Relaxed structures: YAl3O6

One point defect at a time was put into YAl3O6: O vacancy (4-fold site); Al vacancy (site 1 of 3); H interstitial. The perfect cell has 40 atoms. Its lattice was held, and the atoms relaxed.

YAl3O6 (R3), relaxed in LDA:
{"group": "R3", "cell": {"a": 4.979, "c": 13.031}, "sites": [["Al", "3a", 0, 0, 0.1498], ["Al", "3a", 0, 0, 0.3549], ["Al", "3a", 0, 0, 0.8463], ["O", "9b", 0.0255, 0.6865, 0.4254], ["O", "9b", 0.0962, 0.3537, 0.9185], ["Y", "3a", 0, 0, 0.6174]]}

A neutral O vacancy (4-fold site) in YAl3O6 (R3), 40-atom cell, relaxed in LDA:
39
Lattice="-4.9794 -2.8749 4.3435 -4.9794 2.8749 -4.3435 0 -5.7497 -4.3435" pbc="T T T"
Al -4.979 -2.882 -6.67
O -4.115 -4.217 -5.571
O -6.549 -2.952 -5.533
O -4.272 -1.456 -5.546
Al -4.971 0.031 -4.656
Al -7.448 -4.306 -4.617
Al -2.522 -4.304 -4.621
Y -5.035 -2.752 -3.647
O -3.45 -5.354 -3.278
O -8.428 -5.331 -3.275
O -6.074 -4.603 -3.274
O -1.121 -4.644 -3.284
O -2.928 -2.974 -3.276
O -7.84 -2.947 -3.283
O -3.656 -0.375 -3.298
O -5.387 1.328 -3.294
Al -7.4 -1.403 -2.366
Al -4.978 -5.74 -2.349
Al -2.491 -1.455 -2.348
Al -2.496 -4.324 -1.955
Al -5.002 -0.015 -1.957
Al -7.455 -4.311 -1.948
O -4.106 -7.079 -1.196
O -6.566 -5.835 -1.197
O -4.256 -4.352 -1.184
O -6.598 -2.778 -1.186
O -1.627 -2.777 -1.194
O -9.033 -1.51 -1.198
O -4.08 -1.547 -1.215
O -6.743 -0.018 -1.185
O -1.787 -0.024 -1.213
Al -4.979 -2.89 -0.273
Y -4.957 -5.768 0.632
Y -2.492 -1.439 0.62
Y -7.487 -1.458 0.656
O -5.944 -3.916 1.067
O -3.607 -3.196 1.063
O -5.393 -1.527 1.063
Al -4.974 -2.871 2.396

A neutral Al vacancy (site 1 of 3) in YAl3O6 (R3), 40-atom cell, spin-polarized, relaxed in LDA:
{"group": "R3", "cell": {"a": 9.959, "c": 13.031}, "sites": [["Al", "3a", 0, 0, 0.6473], ["Al", "3a", 0, 0, 0.8515], ["Al", "9b", 0.0016, 0.5068, 0.1577], ["Al", "9b", 0.0051, 0.5019, 0.6405], ["Al", "9b", 0.1646, 0.3427, 0.1849], ["O", "9b", 0.0012, 0.2849, 0.4152], ["O", "9b", 0.0069, 0.668, 0.5739], ["O", "9b", 0.0173, 0.1742, 0.582], ["O", "9b", 0.061, 0.8592, 0.0801], ["O", "9b", 0.141, 0.678, 0.0811], ["O", "9b", 0.1558, 0.1268, 0.752], ["O", "9b", 0.1584, 0.4772, 0.9009], ["O", "9b", 0.1659, 0.4894, 0.5789], ["Y", "3a", 0, 0, 0.3328], ["Y", "9b", 0.166, 0.3432, 0.7242]]}

A neutral H interstitial in YAl3O6 (R3), 40-atom cell, relaxed in LDA:
41
Lattice="-4.9794 -2.8749 4.3435 -4.9794 2.8749 -4.3435 0 -5.7497 -4.3435" pbc="T T T"
Al -4.967 -2.88 -6.65
O -4.031 -4.138 -5.553
O -6.546 -2.973 -5.499
O -4.255 -1.461 -5.507
Al -7.483 -4.311 -4.592
Al -2.461 -4.323 -4.591
Al -4.975 -0.017 -4.588
Y -4.955 -2.881 -3.667
O -8.434 -5.329 -3.254
O -2.867 -2.988 -3.253
O -3.441 -5.359 -3.242
O -1.11 -4.66 -3.246
O -6.094 -4.641 -3.242
O -7.865 -2.972 -3.246
O -5.943 -1.038 -3.234
O -3.605 -0.347 -3.236
O -5.373 1.333 -3.235
Al -4.974 -5.767 -2.287
Al -7.478 -1.454 -2.306
Al -2.478 -1.466 -2.304
Al -7.468 -4.321 -1.909
Al -2.478 -4.33 -1.91
Al -4.972 -0.016 -1.924
O -4.13 -7.086 -1.16
O -6.541 -5.838 -1.161
O -4.253 -4.373 -1.16
O -6.609 -2.774 -1.155
O -1.606 -2.793 -1.163
O -4.033 -1.641 -1.204
O -9.064 -1.547 -1.164
O -1.768 -0.052 -1.155
O -6.861 -0.015 -1.209
Al -4.981 -2.914 -0.248
H -5.004 -0.003 -0.186
Y -4.975 -5.765 0.693
Y -2.486 -1.476 0.681
Y -7.483 -1.443 0.679
O -5.95 -3.916 1.097
O -3.624 -3.231 1.09
O -5.389 -1.548 1.101
Al -4.98 -2.898 2.434
